Relaxed structures: La2Ag4ZnGa3

One point defect at a time was put into La2Ag4ZnGa3: Ga-on-Ag antisite (site 1 of 3); La vacancy. The perfect cell has 30 atoms. Its lattice was held, and the atoms relaxed.

A neutral Ga-on-Ag antisite (site 1 of 3) in La2Ag4ZnGa3 (P-4m2), 30-atom cell, relaxed in r2SCAN:
{"group": "C222", "cell": {"a": 6.314, "b": 18.941, "c": 10.593}, "sites": [["Ag", "2b", 0, 0.5, 0], ["Ag", "4g", 0, 0.1714, 0], ["Ag", "4g", 0, 0.3316, 0], ["Ag", "4k", 0.25, 0.25, 0.6189], ["Ag", "8l", 0.2492, 0.4186, 0.3687], ["Ga", "2a", 0, 0, 0], ["Ga", "2d", 0, 0, 0.5], ["Ga", "4h", 0, 0.3372, 0.5], ["Ga", "4k", 0.25, 0.25, 0.8594], ["Ga", "8l", 0.2451, 0.0841, 0.1297], ["La", "4k", 0.25, 0.25, 0.257], ["La", "8l", 0.2499, 0.4177, 0.7549], ["Zn", "2c", 0, 0.5, 0.5], ["Zn", "4h", 0, 0.1618, 0.5]]}

A neutral Ga-on-Ag antisite (site 1 of 3) in La2Ag4ZnGa3 (P-4m2), 30-atom cell, relaxed in PBEsol:
{"group": "C222", "cell": {"a": 6.248, "b": 18.745, "c": 10.479}, "sites": [["Ag", "2b", 0, 0.5, 0], ["Ag", "4g", 0, 0.1688, 0], ["Ag", "4g", 0, 0.3334, 0], ["Ag", "4k", 0.25, 0.25, 0.626], ["Ag", "8l", 0.2497, 0.4171, 0.3713], ["Ga", "2a", 0, 0, 0], ["Ga", "2d", 0, 0, 0.5], ["Ga", "4h", 0, 0.3341, 0.5], ["Ga", "4k", 0.25, 0.25, 0.8649], ["Ga", "8l", 0.2467, 0.0835, 0.1323], ["La", "4k", 0.25, 0.25, 0.2533], ["La", "8l", 0.2496, 0.0822, 0.7512], ["Zn", "2c", 0, 0.5, 0.5], ["Zn", "4h", 0, 0.1655, 0.5]]}

A neutral La vacancy in La2Ag4ZnGa3 (P-4m2), 30-atom cell, relaxed in r2SCAN:
29
Lattice="-4.4643 4.4643 0 -4.4643 -8.9287 0 0 0 10.593" pbc="T T T"
Ag -6.671 -2.135 0.011
Ag -4.464 0 0.004
Ag -2.258 2.135 0.011
Ga -6.697 -4.464 1.233
Ga -2.271 -0.056 1.48
Ga -6.657 0.056 1.48
La -4.452 -2.214 2.708
La -4.477 2.214 2.708
Ag -6.697 -4.464 3.75
Ag -2.299 -4.527 4.024
Ag -2.165 0.063 4.024
Zn -6.625 -6.567 5.304
Ga -4.569 -4.503 5.294
Ga -8.824 -4.426 5.294
Zn -6.768 -2.361 5.304
Zn -2.232 -2.232 5.293
Ga -4.464 0 5.289
Ag -4.488 -2.239 6.617
Ag -4.441 2.239 6.617
Ag -4.464 -6.696 6.716
La -2.234 -4.467 7.855
La -2.23 0.002 7.855
La -6.697 -4.464 8.007
Ga -4.434 -2.197 9.161
Ga -4.495 2.197 9.161
Ga -4.464 -6.696 9.252
Ag -4.373 -4.439 10.59
Ag -2.232 -2.232 10.583
Ag -0.092 -0.025 10.59

A neutral La vacancy in La2Ag4ZnGa3 (P-4m2), 30-atom cell, relaxed in PBEsol:
29
Lattice="-4.4183 4.4183 0 -4.4183 -8.8367 0 0 0 10.4789" pbc="T T T"
Ag -6.566 -2.097 0.006
Ag -4.418 0 0.001
Ag -2.27 2.097 0.006
Ga -6.628 -4.418 1.191
Ga -2.257 -0.061 1.473
Ga -6.58 0.061 1.473
La -4.405 -2.19 2.708
La -4.431 2.19 2.708
Ag -6.628 -4.418 3.687
Ag -2.278 -4.487 3.982
Ag -2.14 0.068 3.982
Zn -6.528 -6.496 5.244
Ga -4.528 -4.49 5.239
Ga -8.727 -4.347 5.239
Zn -6.727 -2.341 5.244
Zn -2.209 -2.209 5.231
Ga -4.418 0 5.23
Ag -4.456 -2.229 6.525
Ag -4.381 2.229 6.525
Ag -4.418 -6.628 6.711
La -2.212 -4.42 7.748
La -2.206 0.001 7.748
La -6.628 -4.418 7.922
Ga -4.375 -2.162 9.037
Ga -4.462 2.162 9.037
Ga -4.418 -6.628 9.218
Ag -4.311 -4.358 10.472
Ag -2.209 -2.209 10.469
Ag -0.107 -0.061 10.472
